Relaxed structures: LaCO3F

In LaCO3F, a fraction x of the La atoms was replaced by Y. Every composition used one cell of 18 atoms with 3 of these sites, and the atoms and the lattice relaxed.

LaCO3F (P-62m), relaxed in r2SCAN+D3(BJ)-ATM (our DFT code):
{"group": "P-62m", "cell": {"a": 7.236, "c": 4.916}, "sites": [["C", "3g", 0, 0.6014, 0.5], ["F", "1a", 0, 0, 0], ["F", "2c", "1/3", "2/3", 0], ["La", "3f", 0, 0.3272, 0], ["O", "3g", 0, 0.4226, 0.5], ["O", "6i", 0, 0.6854, 0.2713]]}

LaCO3F (P-62m), relaxed in r2SCAN-L (VASP):
{"group": "P-62m", "cell": {"a": 7.239, "c": 4.926}, "sites": [["C", "3g", 0, 0.6017, 0.5], ["F", "1a", 0, 0, 0], ["F", "2c", "1/3", "2/3", 0], ["La", "3f", 0, 0.3266, 0], ["O", "3g", 0, 0.4214, 0.5], ["O", "6i", 0, 0.6861, 0.2696]]}

LaCO3F (P-62m), relaxed in LDA (CP2K):
{"group": "P-62m", "cell": {"a": 7.144, "c": 4.866}, "sites": [["C", "3g", 0, 0.6005, 0.5], ["F", "1a", 0, 0, 0], ["F", "2c", "1/3", "2/3", 0], ["La", "3f", 0, 0.3271, 0], ["O", "3g", 0, 0.4194, 0.5], ["O", "6i", 0, 0.685, 0.2681]]}

La2YC3O9F3 (Amm2), unstable to distortion according to a learned potential, relaxed in PBEsol (our DFT code):
{"group": "Amm2", "cell": {"a": 4.86, "b": 12.162, "c": 7.128}, "sites": [["C", "2b", 0.5, 0, 0.6001], ["C", "4e", 0.5, 0.1969, 0.2031], ["F", "2a", 0, 0, 0.0091], ["F", "4d", 0, 0.158, 0.4905], ["La", "4d", 0, 0.1638, 0.8326], ["O", "2b", 0.5, 0, 0.4184], ["O", "4c", 0.2689, 0, 0.687], ["O", "4e", 0.5, 0.211, 0.7942], ["O", "8f", 0.2673, 0.1542, 0.1597], ["Y", "2a", 0, 0, 0.3189]]}

La2YC3O9F3 (Amm2), unstable to distortion according to a learned potential, relaxed in r2SCAN+D3(BJ)-ATM (our DFT code):
{"group": "Amm2", "cell": {"a": 4.871, "b": 12.22, "c": 7.16}, "sites": [["C", "2b", 0.5, 0, 0.6008], ["C", "4e", 0.5, 0.1956, 0.2027], ["F", "2a", 0, 0, 0.0089], ["F", "4d", 0, 0.1578, 0.4905], ["La", "4d", 0, 0.1636, 0.8331], ["O", "2b", 0.5, 0, 0.4205], ["O", "4c", 0.2705, 0, 0.6873], ["O", "4e", 0.5, 0.2131, 0.7934], ["O", "8f", 0.269, 0.1532, 0.1594], ["Y", "2a", 0, 0, 0.3183]]}

La2YC3O9F3 (Amm2), unstable to distortion according to a learned potential, relaxed in r2SCAN-L (VASP):
{"group": "Amm2", "cell": {"a": 4.882, "b": 12.236, "c": 7.164}, "sites": [["C", "2b", 0.5, 0, 0.6011], ["C", "4e", 0.5, 0.1955, 0.2025], ["F", "2a", 0, 0, 0.0086], ["F", "4d", 0, 0.1581, 0.4908], ["La", "4d", 0, 0.1635, 0.8333], ["O", "2b", 0.5, 0, 0.4193], ["O", "4c", 0.2689, 0, 0.688], ["O", "4e", 0.5, 0.2123, 0.7935], ["O", "8f", 0.2674, 0.1528, 0.1591], ["Y", "2a", 0, 0, 0.3183]]}

La2YC3O9F3 (Amm2), unstable to distortion according to a learned potential, relaxed in LDA (CP2K):
{"group": "Amm2", "cell": {"a": 4.82, "b": 12.078, "c": 7.048}, "sites": [["C", "2b", 0.5, 0, 0.5984], ["C", "4e", 0.5, 0.196, 0.2035], ["F", "2a", 0, 0, 0.01], ["F", "4d", 0, 0.1578, 0.4906], ["La", "4d", 0, 0.1637, 0.8338], ["O", "2b", 0.5, 0, 0.4151], ["O", "4c", 0.2672, 0, 0.6855], ["O", "4e", 0.5, 0.2114, 0.7953], ["O", "8f", 0.2657, 0.1533, 0.1599], ["Y", "2a", 0, 0, 0.3194]]}

LaY2C3O9F3 (Amm2), unstable to distortion according to a learned potential, relaxed in PBEsol (our DFT code):
{"group": "Amm2", "cell": {"a": 4.808, "b": 12.147, "c": 6.9}, "sites": [["C", "2b", 0.5, 0, 0.6051], ["C", "4e", 0.5, 0.2006, 0.1935], ["F", "2a", 0, 0, 0.9923], ["F", "4d", 0, 0.1733, 0.5092], ["La", "2a", 0, 0, 0.3318], ["O", "2b", 0.5, 0, 0.4177], ["O", "4c", 0.2647, 0, 0.692], ["O", "4e", 0.5, 0.2078, 0.7888], ["O", "8f", 0.2659, 0.1567, 0.1495], ["Y", "4d", 0, 0.1616, 0.8441]]}

LaY2C3O9F3 (Amm2), unstable to distortion according to a learned potential, relaxed in r2SCAN-L (VASP):
{"group": "Amm2", "cell": {"a": 4.829, "b": 12.203, "c": 6.941}, "sites": [["C", "2b", 0.5, 0, 0.6075], ["C", "4e", 0.5, 0.2, 0.1925], ["F", "2a", 0, 0, 0.9927], ["F", "4d", 0, 0.1734, 0.5089], ["La", "2a", 0, 0, 0.3311], ["O", "2b", 0.5, 0, 0.42], ["O", "4c", 0.2647, 0, 0.6942], ["O", "4e", 0.5, 0.2082, 0.7877], ["O", "8f", 0.266, 0.1562, 0.1486], ["Y", "4d", 0, 0.1612, 0.8438]]}

LaY2C3O9F3 (Amm2), unstable to distortion according to a learned potential, relaxed in LDA (CP2K):
{"group": "Amm2", "cell": {"a": 4.763, "b": 11.983, "c": 6.844}, "sites": [["C", "2b", 0.5, 0, 0.6068], ["C", "4e", 0.5, 0.2015, 0.1934], ["F", "2a", 0, 0, 0.9917], ["F", "4d", 0, 0.1735, 0.5085], ["La", "2a", 0, 0, 0.3303], ["O", "2b", 0.5, 0, 0.4184], ["O", "4c", 0.2628, 0, 0.6937], ["O", "4e", 0.5, 0.206, 0.7896], ["O", "8f", 0.264, 0.1575, 0.1494], ["Y", "4d", 0, 0.1614, 0.8424]]}

YCO3F (P-62m), unstable to distortion according to a learned potential, relaxed in PBEsol (our DFT code):
{"group": "P-62m", "cell": {"a": 6.836, "c": 4.745}, "sites": [["C", "3g", 0, 0.602, 0.5], ["F", "1a", 0, 0, 0], ["F", "2c", "1/3", "2/3", 0], ["O", "3g", 0, 0.4131, 0.5], ["O", "6i", 0, 0.6905, 0.2624], ["Y", "3f", 0, 0.3234, 0]]}

YCO3F (P-62m), unstable to distortion according to a learned potential, relaxed in r2SCAN+D3(BJ)-ATM (our DFT code):
{"group": "P-62m", "cell": {"a": 6.857, "c": 4.751}, "sites": [["C", "3g", 0, 0.6034, 0.5], ["F", "1a", 0, 0, 0], ["F", "2c", "1/3", "2/3", 0], ["O", "3g", 0, 0.4157, 0.5], ["O", "6i", 0, 0.6916, 0.2639], ["Y", "3f", 0, 0.323, 0]]}

YCO3F (P-62m), unstable to distortion according to a learned potential, relaxed in r2SCAN-L (VASP):
{"group": "P-62m", "cell": {"a": 6.869, "c": 4.765}, "sites": [["C", "3g", 0, 0.6035, 0.5], ["F", "1a", 0, 0, 0], ["F", "2c", "1/3", "2/3", 0], ["O", "3g", 0, 0.4144, 0.5], ["O", "6i", 0, 0.6919, 0.2624], ["Y", "3f", 0, 0.3229, 0]]}

YCO3F (P-62m), unstable to distortion according to a learned potential, relaxed in LDA (CP2K):
{"group": "P-62m", "cell": {"a": 6.748, "c": 4.697}, "sites": [["C", "3g", 0, 0.601, 0.5], ["F", "1a", 0, 0, 0], ["F", "2c", "1/3", "2/3", 0], ["O", "3g", 0, 0.4102, 0.5], ["O", "6i", 0, 0.6897, 0.2602], ["Y", "3f", 0, 0.3235, 0]]}
